Relaxed structures: PtC2O4

In PtC2O4, every C atom was replaced by Si or Ge. Each began in the structure of PtC2O4, and the atoms and the lattice relaxed within its symmetry.

PtC2O4 (P21/c), relaxed in r2SCAN+rVV10 (VASP) (doubtful: two programs disagree under rev-vdW-DF2):
{"group": "P2_1/c", "cell": {"a": 4.8, "b": 6.97, "c": 6.136, "beta": 123.9}, "sites": [["C", "4e", 0.3953, 0.5574, 0.0323], ["O", "4e", 0.0966, 0.596, 0.8458], ["O", "4e", 0.4698, 0.1089, 0.2305], ["Pt", "2a", 0, 0, 0]]}

PtC2O4 (P21/c), relaxed in rev-vdW-DF2 (VASP) (doubtful: two programs disagree under rev-vdW-DF2):
{"group": "P2_1/c", "cell": {"a": 4.868, "b": 7.155, "c": 6.144, "beta": 123.94}, "sites": [["C", "4e", 0.3991, 0.5571, 0.0332], ["O", "4e", 0.1026, 0.5969, 0.8474], ["O", "4e", 0.4638, 0.1078, 0.228], ["Pt", "2a", 0, 0, 0]]}

PtC2O4 (P21/c), relaxed in LDA (GPAW):
{"group": "P2_1/c", "cell": {"a": 4.819, "b": 6.76, "c": 6.085, "beta": 124.61}, "sites": [["C", "4e", 0.3958, 0.5551, 0.0333], ["O", "4e", 0.0949, 0.592, 0.844], ["O", "4e", 0.4656, 0.1045, 0.2252], ["Pt", "2a", 0, 0, 0]]}

PtSi2O4 (P21/c), relaxed in rev-vdW-DF2 (VASP):
{"group": "P2_1/c", "cell": {"a": 4.703, "b": 5.725, "c": 6.245, "beta": 116.97}, "sites": [["O", "4e", 0.0268, 0.0089, 0.6852], ["O", "4e", 0.4157, 0.6836, 0.6665], ["Pt", "2a", 0, 0, 0], ["Si", "4e", 0.333, 0.517, 0.0933]]}

PtGe2O4 (P21/c), relaxed in rev-vdW-DF2 (VASP):
{"group": "P2_1/c", "cell": {"a": 4.931, "b": 5.999, "c": 6.383, "beta": 115.17}, "sites": [["Ge", "4e", 0.3324, 0.5215, 0.0985], ["O", "4e", 0.0258, 0.018, 0.6934], ["O", "4e", 0.3952, 0.6679, 0.6405], ["Pt", "2a", 0, 0, 0]]}

PtGe2O4 (P21/c), relaxed in LDA (GPAW):
{"group": "P2_1/c", "cell": {"a": 4.866, "b": 5.906, "c": 6.259, "beta": 115.43}, "sites": [["Ge", "4e", 0.3334, 0.5209, 0.0985], ["O", "4e", 0.0263, 0.0184, 0.6957], ["O", "4e", 0.3917, 0.6659, 0.6378], ["Pt", "2a", 0, 0, 0]]}
